Relaxed structures: Pb2TiSnO6

One point defect at a time was put into Pb2TiSnO6: O vacancy (next to 2 Ti); Sn-on-Pb antisite. The perfect cell has 30 atoms. Its lattice was held, and the atoms relaxed.

A neutral O vacancy (next to 2 Ti) in Pb2TiSnO6 (Amm2), 30-atom cell, relaxed in PBE (VASP):
29
Lattice="3.9985 -3.9987 4.3468 -3.9985 3.9987 4.3468 -3.9985 -7.9973 0" pbc="T T T"
O 0 0 0.07
Ti -1.999 -3.999 0.481
O -1.756 -7.977 2.168
O -1.999 -3.999 2.249
O -2.243 -0.02 2.168
Pb 0.067 -6.267 2.547
Pb -4.066 -1.73 2.547
Pb -4.008 -6.426 2.763
Pb 0.009 -1.571 2.763
O -0.026 -4.319 4.193
O -3.973 -3.679 4.193
O 2.081 -6.137 4.294
O -6.079 -1.86 4.294
O -0.006 -7.916 4.44
O -5.859 -6.111 4.373
O -2.263 -6.141 4.438
Sn -1.999 -3.999 4.429
O -1.736 -1.856 4.438
O 1.861 -1.887 4.373
O -3.992 -0.082 4.44
Sn -5.957 -3.984 4.489
Sn 1.959 -4.013 4.489
Ti -1.846 -8.001 4.821
Ti -2.153 0.004 4.821
O -1.999 -3.999 6.476
O -2.133 -7.998 6.61
O -1.865 0.001 6.61
Pb -3.946 -5.849 6.972
Pb -0.053 -2.149 6.972

A neutral Sn-on-Pb antisite in Pb2TiSnO6 (Amm2), 30-atom cell, relaxed in PBE (VASP):
30
Lattice="3.9985 -3.9987 4.3468 -3.9985 3.9987 4.3468 -3.9985 -7.9973 0" pbc="T T T"
Ti -2.004 -3.99 0.473
O -1.916 -8.153 2.203
O -1.994 -3.912 2.237
O -2.112 -0.109 2.222
Pb 0.009 -6.162 2.713
Pb -4.013 -1.727 2.67
Pb 0.038 -1.746 2.693
Sn -4.012 -6.171 2.927
O 0.004 -4.052 4.139
O -2.019 -6.097 4.224
O -3.997 -4.176 4.182
O -1.961 1.919 4.219
O 1.977 -6.088 4.259
O -2.046 -9.908 4.375
O 0 -7.988 4.404
O -4.002 -7.941 4.355
O -5.939 -1.9 4.396
O -2.014 -1.905 4.406
O -3.999 0.049 4.416
Sn -6.004 -3.966 4.547
Sn -1.992 -3.985 4.51
Sn 1.999 -3.99 4.563
Ti -1.959 -8.01 4.805
Ti -2.031 -0.004 4.789
O -1.983 -4.097 6.527
O -2.017 -7.926 6.57
O -1.989 0.074 6.56
Pb -4.007 -5.756 7.021
Pb 0.009 -2.152 7.061
O -0.004 -0.091 8.549
